Relaxed structures: InAl3AsSb3

One point defect at a time was put into InAl3AsSb3: Al vacancy (next to 1 As and 3 Sb); Al-on-In antisite; As-on-In antisite. The perfect cell has 32 atoms. Its lattice was held, and the atoms relaxed.

InAl3AsSb3 (Amm2), relaxed in r2SCAN+rVV10:
{"group": "Amm2", "cell": {"a": 4.345, "b": 8.658, "c": 12.248}, "sites": [["Al", "2a", 0, 0, 0.4992], ["Al", "4e", 0.5, 0.2391, 0.7546], ["As", "2b", 0.5, 0, 0.8664], ["In", "2a", 0, 0, 0.9919], ["Sb", "2b", 0.5, 0, 0.374], ["Sb", "4d", 0, 0.2417, 0.6297]]}

A neutral Al vacancy (next to 1 As and 3 Sb) in InAl3AsSb3 (Amm2), 32-atom cell, relaxed in r2SCAN:
31
Lattice="-8.719 0 0 4.3595 -8.687 0 0 0 12.2925" pbc="T T T"
Al -4.306 -4.384 0.06
Al -0.054 -4.384 0.06
In -8.617 -0.028 0.196
In -4.461 -0.028 0.196
Sb 2.18 -4.36 1.518
As -2.18 -0.008 1.608
Sb -2.18 -4.392 1.7
As -2.18 -8.572 1.829
Al 2.18 -6.626 2.988
Al -6.539 -2.065 2.96
Al -2.18 -2.05 3.033
Sb -4.251 -6.543 4.406
Sb -0.108 -6.543 4.406
Sb -4.378 -2.098 4.549
Sb 0.018 -2.098 4.549
Al -4.321 -8.63 6.078
Al -0.039 -8.63 6.078
In -4.358 -4.375 6.214
In -0.002 -4.375 6.214
Sb 2.18 -8.642 7.627
Sb -6.539 0 7.696
As 2.18 -4.365 7.783
As -2.18 -4.339 7.779
Al -2.18 -2.242 9.134
Al -2.18 -6.41 9.169
Al 2.18 -6.423 9.184
Al -6.539 -2.304 9.181
Sb -4.348 -6.483 10.723
Sb -0.011 -6.483 10.723
Sb -4.34 -2.251 10.718
Sb -0.02 -2.251 10.718

A neutral Al vacancy (next to 1 As and 3 Sb) in InAl3AsSb3 (Amm2), 32-atom cell, relaxed in PBEsol:
31
Lattice="-8.6927 0 0 4.3464 -8.6631 0 0 0 12.2368" pbc="T T T"
Al -4.289 -4.382 0.082
Al -0.057 -4.382 0.082
In -8.584 -0.033 0.213
In -4.455 -0.033 0.213
Sb 2.173 -4.353 1.549
As 2.173 -8.662 1.618
Sb -2.173 -4.445 1.746
As -2.173 -8.447 1.863
Al -6.52 -2.021 2.938
Al -2.173 -2.056 3.034
Al 2.173 -6.614 3.071
Sb -4.057 -6.53 4.271
Sb -0.289 -6.53 4.271
Sb -4.373 -2.092 4.541
Sb 0.027 -2.092 4.541
Al -4.299 -8.564 6.035
Al -0.048 -8.564 6.035
In -4.342 -4.421 6.155
In -0.005 -4.421 6.155
Sb 2.173 -8.597 7.568
Sb -2.173 -8.659 7.664
As 2.173 -4.36 7.72
As -2.173 -4.326 7.727
Al -2.173 -6.385 9.132
Al 2.173 -6.402 9.141
Al -6.52 -2.308 9.138
Al -2.173 -2.223 9.076
Sb -4.339 -6.472 10.686
Sb -0.007 -6.472 10.686
Sb -4.322 -2.249 10.68
Sb -0.024 -2.249 10.68

A neutral Al vacancy (next to 1 As and 3 Sb) in InAl3AsSb3 (Amm2), 32-atom cell, relaxed in r2SCAN+rVV10:
31
Lattice="-8.6892 0 0 4.3446 -8.658 0 0 0 12.2475" pbc="T T T"
Al -4.288 -4.379 0.069
Al -0.056 -4.379 0.069
In -8.585 -0.031 0.202
In -4.449 -0.031 0.202
Sb 2.172 -4.346 1.523
As -2.172 -0.007 1.607
Sb -2.172 -4.407 1.723
As -2.172 -8.511 1.839
Al -6.517 -2.046 2.946
Al 2.172 -6.606 3.007
Al -2.172 -2.048 3.028
Sb -4.175 -6.514 4.348
Sb -0.17 -6.514 4.348
Sb -4.366 -2.09 4.538
Sb 0.022 -2.09 4.538
Al -4.297 -8.584 6.046
Al -0.047 -8.584 6.046
In -4.341 -4.375 6.181
In -0.004 -4.375 6.181
Sb 2.172 -8.603 7.584
As 2.172 -4.355 7.745
As -2.172 -4.323 7.747
Sb -6.517 0 7.672
Al -2.172 -6.385 9.137
Al 2.172 -6.402 9.149
Al -6.517 -2.303 9.149
Al -2.172 -2.227 9.092
Sb -4.335 -6.467 10.688
Sb -0.01 -6.467 10.688
Sb -4.321 -2.248 10.684
Sb -0.023 -2.248 10.684

A neutral Al-on-In antisite in InAl3AsSb3 (Amm2), 32-atom cell, relaxed in r2SCAN:
{"group": "Cmm2", "cell": {"a": 8.719, "b": 17.374, "c": 12.293}, "sites": [["Al", "2a", 0, 0, 0.0102], ["Al", "2a", 0, 0, 0.501], ["Al", "2b", 0, 0.5, 0.5001], ["Al", "4e", 0, 0.2484, 0.0007], ["Al", "8f", 0.2475, 0.1186, 0.2434], ["Al", "8f", 0.2477, 0.1298, 0.7476], ["As", "4c", 0.25, 0.25, 0.6356], ["As", "4d", 0.2391, 0, 0.127], ["In", "2b", 0, 0.5, 0.007], ["In", "4e", 0, 0.2517, 0.5082], ["Sb", "4c", 0.25, 0.25, 0.1259], ["Sb", "4d", 0.2497, 0.5, 0.6261], ["Sb", "4e", 0, 0.1212, 0.3711], ["Sb", "4e", 0, 0.1232, 0.877], ["Sb", "4e", 0, 0.3696, 0.8702], ["Sb", "4e", 0, 0.3805, 0.3673]]}

A neutral Al-on-In antisite in InAl3AsSb3 (Amm2), 32-atom cell, relaxed in PBEsol:
{"group": "Cmm2", "cell": {"a": 8.693, "b": 17.326, "c": 12.237}, "sites": [["Al", "2a", 0, 0, 0.0101], ["Al", "2a", 0, 0, 0.5014], ["Al", "2b", 0, 0.5, 0.5005], ["Al", "4e", 0, 0.2484, 0.0009], ["Al", "8f", 0.2475, 0.1298, 0.7475], ["Al", "8f", 0.2476, 0.1186, 0.2434], ["As", "4c", 0.25, 0.25, 0.6349], ["As", "4d", 0.2397, 0, 0.1266], ["In", "2b", 0, 0.5, 0.0067], ["In", "4e", 0, 0.2518, 0.5079], ["Sb", "4c", 0.25, 0.25, 0.1263], ["Sb", "4d", 0.2497, 0.5, 0.6264], ["Sb", "4e", 0, 0.1213, 0.3713], ["Sb", "4e", 0, 0.1232, 0.877], ["Sb", "4e", 0, 0.3696, 0.8702], ["Sb", "4e", 0, 0.3804, 0.3673]]}

A neutral Al-on-In antisite in InAl3AsSb3 (Amm2), 32-atom cell, relaxed in r2SCAN+rVV10:
{"group": "Cmm2", "cell": {"a": 8.689, "b": 17.316, "c": 12.248}, "sites": [["Al", "2a", 0, 0, 0.0103], ["Al", "2a", 0, 0, 0.501], ["Al", "2b", 0, 0.5, 0.5001], ["Al", "4e", 0, 0.2484, 0.0006], ["Al", "8f", 0.2475, 0.1187, 0.2433], ["Al", "8f", 0.2476, 0.1297, 0.7475], ["As", "4c", 0.25, 0.25, 0.6355], ["As", "4d", 0.2392, 0, 0.127], ["In", "2b", 0, 0.5, 0.0072], ["In", "4e", 0, 0.2518, 0.5083], ["Sb", "4c", 0.25, 0.25, 0.1259], ["Sb", "4d", 0.2497, 0.5, 0.6261], ["Sb", "4e", 0, 0.1215, 0.3712], ["Sb", "4e", 0, 0.123, 0.877], ["Sb", "4e", 0, 0.3698, 0.8702], ["Sb", "4e", 0, 0.3803, 0.3672]]}

A neutral As-on-In antisite in InAl3AsSb3 (Amm2), 32-atom cell, relaxed in r2SCAN:
{"group": "Cmm2", "cell": {"a": 8.719, "b": 17.374, "c": 12.293}, "sites": [["Al", "2a", 0, 0, 0.5], ["Al", "2b", 0, 0.5, 0.4997], ["Al", "4e", 0, 0.2476, 0.0011], ["Al", "8f", 0.249, 0.3701, 0.7452], ["Al", "8f", 0.2494, 0.3806, 0.2452], ["As", "2a", 0, 0, 0.0119], ["As", "4c", 0.25, 0.25, 0.6345], ["As", "4d", 0.2459, 0.5, 0.1339], ["In", "2b", 0, 0.5, 0.0066], ["In", "4e", 0, 0.2499, 0.5085], ["Sb", "4c", 0.25, 0.25, 0.126], ["Sb", "4d", 0.2495, 0.5, 0.6251], ["Sb", "4e", 0, 0.1209, 0.3697], ["Sb", "4e", 0, 0.1258, 0.8702], ["Sb", "4e", 0, 0.3692, 0.8707], ["Sb", "4e", 0, 0.3789, 0.3703]]}

A neutral As-on-In antisite in InAl3AsSb3 (Amm2), 32-atom cell, relaxed in PBEsol:
{"group": "Cmm2", "cell": {"a": 8.693, "b": 17.326, "c": 12.237}, "sites": [["Al", "2a", 0, 0, 0.5004], ["Al", "2b", 0, 0.5, 0.5], ["Al", "4e", 0, 0.2474, 0.0013], ["Al", "8f", 0.2491, 0.3701, 0.7453], ["Al", "8f", 0.2496, 0.3806, 0.2451], ["As", "2a", 0, 0, 0.0119], ["As", "4c", 0.25, 0.25, 0.634], ["As", "4d", 0.2471, 0.5, 0.1328], ["In", "2b", 0, 0.5, 0.0063], ["In", "4e", 0, 0.2501, 0.5084], ["Sb", "4c", 0.25, 0.25, 0.1264], ["Sb", "4d", 0.2496, 0.5, 0.6255], ["Sb", "4e", 0, 0.121, 0.37], ["Sb", "4e", 0, 0.1255, 0.8705], ["Sb", "4e", 0, 0.3691, 0.8709], ["Sb", "4e", 0, 0.379, 0.3701]]}

A neutral As-on-In antisite in InAl3AsSb3 (Amm2), 32-atom cell, relaxed in r2SCAN+rVV10:
{"group": "Cmm2", "cell": {"a": 8.689, "b": 17.316, "c": 12.248}, "sites": [["Al", "2a", 0, 0, 0.5], ["Al", "2b", 0, 0.5, 0.4996], ["Al", "4e", 0, 0.2474, 0.0011], ["Al", "8f", 0.2491, 0.3702, 0.7452], ["Al", "8f", 0.2494, 0.3806, 0.2451], ["As", "2a", 0, 0, 0.0122], ["As", "4c", 0.25, 0.25, 0.6345], ["As", "4d", 0.2457, 0.5, 0.1338], ["In", "2b", 0, 0.5, 0.0064], ["In", "4e", 0, 0.2499, 0.5086], ["Sb", "4c", 0.25, 0.25, 0.1261], ["Sb", "4d", 0.2495, 0.5, 0.6251], ["Sb", "4e", 0, 0.121, 0.3697], ["Sb", "4e", 0, 0.1255, 0.8702], ["Sb", "4e", 0, 0.3692, 0.8708], ["Sb", "4e", 0, 0.3788, 0.3703]]}
